Crystal record: CdMnTa2O7 (Ima2)

The starting structure is that of Cd2Nb2O7 (Ima2), with the Cd on one of its sites replaced by Mn, and Nb replaced by Ta.

VASP relaxed the atoms and the lattice in PBE+U, with PBE PAW potentials (O, Mn_pv, Cd, Ta_pv), a 520 eV cutoff, Gaussian smearing of 0.05 eV, U = 3.9 eV on Mn d and 4×4×4 k-points along the computed cell's own vectors. r2SCAN was run once at that geometry, with no U, from the same starting spins. The spins are collinear and spin–orbit coupling is left out, so no moment has an orbital part. An atom's moment is the part within a sphere round it, so the atoms' moments needn't add up to the cell's. In a test, such moments on V to Ni lay typically 0.2 to 0.4 μB from measured ordered moments. In a test, a search of spin orders like the one below ended with antiparallel spins for three in four known antiferromagnets, and with parallel ones for seven in eight ferromagnets.

Computing times, on virtual CPUs of a shared Intel Xeon server
Method | k-points | Work | Runs | Total CPU time
PBE+U (VASP) | 4×4×4 | 1 cell of 22 atoms, relaxed | 4 | 88 min
r2SCAN (VASP) | 4×4×4 | 1 cell of 22 atoms, fixed geometry | 1 | 40 min
A total includes any relaxation, mostly from another method's geometry, and further runs for band edges, spin states, other properties or references, whose cells and meshes can differ.

The PBE+U formation energy is against the pure elements, each relaxed by the same method but with no U on Mn. It includes the fitted corrections of Wang et al. (2021) that the Materials Project uses: −0.687 eV for each O and −1.668 eV for each Mn. In a test on known compounds, such values lay typically 0.05 eV per atom from measured enthalpies, and over 0.18 in one case of ten. It doesn't show whether the crystal is stable against other compounds.

Property | Method and value
Net spin moment of the 22-atom cell | PBE+U gives 0.00 μB, r2SCAN gives 0.00 μB
Formation energy | PBE+U gives −2.770 eV/atom
Volume | PBE+U gives 13.03 Å³ per atom

In PBE+U the state given has antiparallel spins that cancel, and a gap at the computed k-points. Its spins started with sizes of 5 μB on Mn. The crystal was first relaxed from a start with parallel spins, and one other pattern of signs was then tried at that geometry. That lay 1 meV per atom of Mn below the first state, so it was relaxed in its turn and is the one given. The first had parallel spins, with a net moment of 10.00 μB for this cell. So small a difference leaves the true order open. The relaxation kept the symmetry of the atoms and their starting spins. Any distortions of under 0.02 Å were then averaged out.

The crystal is orthorhombic (Ima2). Its 22-atom cell in extended XYZ format, in Å:
22
Lattice="-3.7039 5.2228 3.7044 3.7039 -5.2228 3.7044 3.7039 5.2228 -3.7044" pbc="T T T"
O 3.264 -1.26 1.516
O 1.852 3.993 -0.07
O 1.852 4.516 3.74
O 1.852 -1.889 3.749
O 4.144 3.963 -2.188
O -0.425 3.886 2.355
O 0.425 6.559 2.355
O 1.852 1.23 3.634
O -0.425 1.336 6.06
O 1.852 7.112 0.045
O 4.144 1.26 1.516
O 4.129 3.886 2.355
O -0.44 1.26 1.516
O 1.852 0.707 0.036
Mn 0 0 3.418
Mn 3.704 0 3.418
Cd 1.852 2.659 1.806
Cd 1.852 2.564 5.511
Ta 1.852 7.822 1.834
Ta 0 0 0.006
Ta 3.704 0 0.006
Ta 1.852 -2.599 5.539

Spin moments in μB, in the same order of atoms:
PBE+U: −0.01 0.00 0.00 0.00 0.01 0.00 0.00 0.00 0.00 0.00 −0.01 0.00 0.01 0.00 4.66 −4.66 0.00 0.00 0.00 0.01 −0.01 0.00
r2SCAN: −0.02 0.00 0.00 0.00 0.02 0.00 0.00 0.00 0.00 0.00 −0.02 0.00 0.02 0.00 4.59 −4.59 0.00 0.00 0.00 0.01 −0.01 0.00